Relaxed structures: BaO6BrCl

Biaxial strain was applied to BaO6BrCl in the (010) plane. Positive strain is tensile. Indices refer to the conventional cell of the ordered crystal (Cc). The atoms and the rest of the lattice relaxed, so that the only stress is the imposed one.

BaO6BrCl (Cc), +0.8% biaxial strain in the (010) plane, relaxed in PBEsol (VASP):
{"group": "Cc", "cell": {"a": 12.201, "b": 7.971, "c": 8.474, "beta": 129.29}, "sites": [["Ba", "4a", 0.0006, 0.1524, 0.2517], ["Br", "4a", 0.3101, 0.012, 0.3142], ["Cl", "4a", 0.1981, 0.4959, 0.6848], ["O", "4a", 0.1055, 0.3521, 0.0936], ["O", "4a", 0.1377, 0.0407, 0.6419], ["O", "4a", 0.1922, 0.4142, 0.5194], ["O", "4a", 0.3104, 0.0966, 0.4977], ["O", "4a", 0.3488, 0.4415, 0.3352], ["O", "4a", 0.3966, 0.1683, 0.9116]]}

BaO6BrCl (Cc), +1.6% biaxial strain in the (010) plane, relaxed in PBEsol (VASP):
{"group": "Cc", "cell": {"a": 12.298, "b": 7.888, "c": 8.541, "beta": 129.29}, "sites": [["Ba", "4a", 0.0006, 0.1519, 0.2516], ["Br", "4a", 0.3084, 0.0125, 0.3128], ["Cl", "4a", 0.1993, 0.4959, 0.6859], ["O", "4a", 0.1069, 0.3508, 0.0974], ["O", "4a", 0.1378, 0.0425, 0.6423], ["O", "4a", 0.1929, 0.4156, 0.5203], ["O", "4a", 0.3094, 0.0956, 0.4963], ["O", "4a", 0.3488, 0.4404, 0.3351], ["O", "4a", 0.396, 0.1689, 0.9083]]}

BaO6BrCl (Cc), +2.4% biaxial strain in the (010) plane, relaxed in PBEsol (VASP):
{"group": "Cc", "cell": {"a": 12.394, "b": 7.802, "c": 8.609, "beta": 129.29}, "sites": [["Ba", "4a", 0.0006, 0.1511, 0.2517], ["Br", "4a", 0.3067, 0.0126, 0.3117], ["Cl", "4a", 0.2005, 0.4963, 0.6865], ["O", "4a", 0.1082, 0.3491, 0.1004], ["O", "4a", 0.1378, 0.0453, 0.6432], ["O", "4a", 0.1935, 0.4173, 0.5209], ["O", "4a", 0.3084, 0.0944, 0.4953], ["O", "4a", 0.3487, 0.4387, 0.3345], ["O", "4a", 0.3955, 0.1696, 0.9057]]}

BaO6BrCl (Cc), +2.4% biaxial strain in the (010) plane, other dimensions held, relaxed in PBEsol (VASP):
{"group": "Cc", "cell": {"a": 12.394, "b": 8.061, "c": 8.609, "beta": 129.29}, "sites": [["Ba", "4a", 0.0007, 0.1582, 0.2523], ["Br", "4a", 0.3059, 0.017, 0.3062], ["Cl", "4a", 0.2011, 0.492, 0.6919], ["O", "4a", 0.112, 0.3558, 0.1063], ["O", "4a", 0.136, 0.0344, 0.6363], ["O", "4a", 0.1938, 0.4133, 0.5268], ["O", "4a", 0.3081, 0.0982, 0.4895], ["O", "4a", 0.3505, 0.4499, 0.3418], ["O", "4a", 0.3919, 0.1612, 0.8989]]}
